Relaxed structures: CaTiO2Te

Shear strain was applied to CaTiO2Te between [0001] and [1-100]. The strain is the decrease of the right angle between them, in hundredths of a radian. Indices refer to the conventional cell of the ordered crystal (P3m1). Only the atoms relaxed in the strained cells.

CaTiO2Te (P3m1), +2.25% shear strain between [0001] and [1-100], relaxed in PBE:
{"group": "Cm", "cell": {"a": 6.34, "b": 3.66, "c": 7.223, "beta": 91.29}, "sites": [["Ca", "2a", 0.3377, 0, 0.6872], ["O", "2a", 0.1692, 0.5, 0.587], ["O", "2a", 0.3323, 0, 0.359], ["Te", "2a", 0.4956, 0.5, 0.0438], ["Ti", "2a", 0.1652, 0.5, 0.323]]}

CaTiO2Te (P3m1), +4.5% shear strain between [0001] and [1-100], relaxed in PBE:
{"group": "Cm", "cell": {"a": 6.341, "b": 3.66, "c": 7.224, "beta": 92.58}, "sites": [["Ca", "2a", 0.3426, 0, 0.6868], ["O", "2a", 0.1721, 0.5, 0.587], ["O", "2a", 0.3314, 0, 0.359], ["Te", "2a", 0.4902, 0.5, 0.0442], ["Ti", "2a", 0.1637, 0.5, 0.3229]]}

CaTiO2Te (P3m1), +6.75% shear strain between [0001] and [1-100], relaxed in PBE:
{"group": "Cm", "cell": {"a": 6.343, "b": 3.66, "c": 7.226, "beta": 93.87}, "sites": [["Ca", "2a", 0.3484, 0, 0.6861], ["O", "2a", 0.1756, 0.5, 0.587], ["O", "2a", 0.3305, 0, 0.3591], ["Te", "2a", 0.4835, 0.5, 0.045], ["Ti", "2a", 0.162, 0.5, 0.3228]]}
